Relaxed structures: Co3Pd2

The amount of Fe in Co3Pd2 was varied, by putting it in place of one Co atom (site 6 of 6) in cells of 30 and 10 atoms. In each cell the atoms and the lattice relaxed.

Co3Pd2 (P3m1), spin-polarized, relaxed in PBEsol:
{"group": "P3m1", "cell": {"a": 2.616, "c": 20.768}, "sites": [["Co", "1b", "1/3", "2/3", 0.2481], ["Co", "1b", "1/3", "2/3", 0.6573], ["Co", "1c", "2/3", "1/3", 0.1565], ["Co", "1c", "2/3", "1/3", 0.339], ["Co", "1c", "2/3", "1/3", 0.7467], ["Co", "1c", "2/3", "1/3", 0.9523], ["Pd", "1b", "1/3", "2/3", 0.0541], ["Pd", "1b", "1/3", "2/3", 0.4405], ["Pd", "1b", "1/3", "2/3", 0.85], ["Pd", "1c", "2/3", "1/3", 0.5555]]}

Fe substituting for Co (site 6 of 6) in Co3Pd2 (P3m1), 5.56% Fe, spin-polarized, relaxed in PBEsol:
{"group": "P31m", "cell": {"a": 4.533, "c": 20.797}, "sites": [["Co", "1a", 0, 0, 0.2535], ["Co", "1a", 0, 0, 0.6609], ["Co", "1a", 0, 0, 0.8433], ["Co", "2b", "1/3", "2/3", 0.0478], ["Co", "2b", "1/3", "2/3", 0.254], ["Co", "2b", "1/3", "2/3", 0.6608], ["Co", "2b", "1/3", "2/3", 0.8426], ["Co", "3c", 0, 0.6667, 0.7516], ["Co", "3c", 0, 0.6671, 0.343], ["Fe", "1a", 0, 0, 0.0478], ["Pd", "1a", 0, 0, 0.4447], ["Pd", "2b", "1/3", "2/3", 0.4447], ["Pd", "3c", 0, 0.6656, 0.1505], ["Pd", "3c", 0, 0.6657, 0.9454], ["Pd", "3c", 0, 0.6667, 0.5595]]}

Fe substituting for Co (site 6 of 6) in Co3Pd2 (P3m1), 16.7% Fe, spin-polarized, relaxed in PBEsol:
10
Lattice="2.6211 0 0 -1.3106 2.27 0 0 0 20.8267" pbc="T T T"
Pd 0 1.513 1.155
Co 1.311 0.757 3.297
Co 0 1.513 5.183
Co 1.311 0.757 7.069
Pd 0 1.513 9.175
Pd 1.311 0.757 11.559
Co 0 1.513 13.671
Co 1.311 0.757 15.52
Pd 0 1.513 17.675
Fe 1.311 0.757 19.829

Fe substituting for Co (site 6 of 6) in Co3Pd2 (P3m1), 16.7% Fe, spin-polarized, relaxed in HISS:
10
Lattice="2.7309 0 0 -1.3654 2.365 0 0 0 21.281" pbc="T T T"
Pd 0 1.577 1.092
Co 1.365 0.788 3.244
Co 0 1.577 5.224
Co 1.365 0.788 7.328
Pd 0 1.577 9.496
Pd 1.365 0.788 11.871
Co 0 1.577 13.948
Co 1.365 0.788 15.899
Pd 0 1.577 18.08
Fe 1.365 0.788 20.224
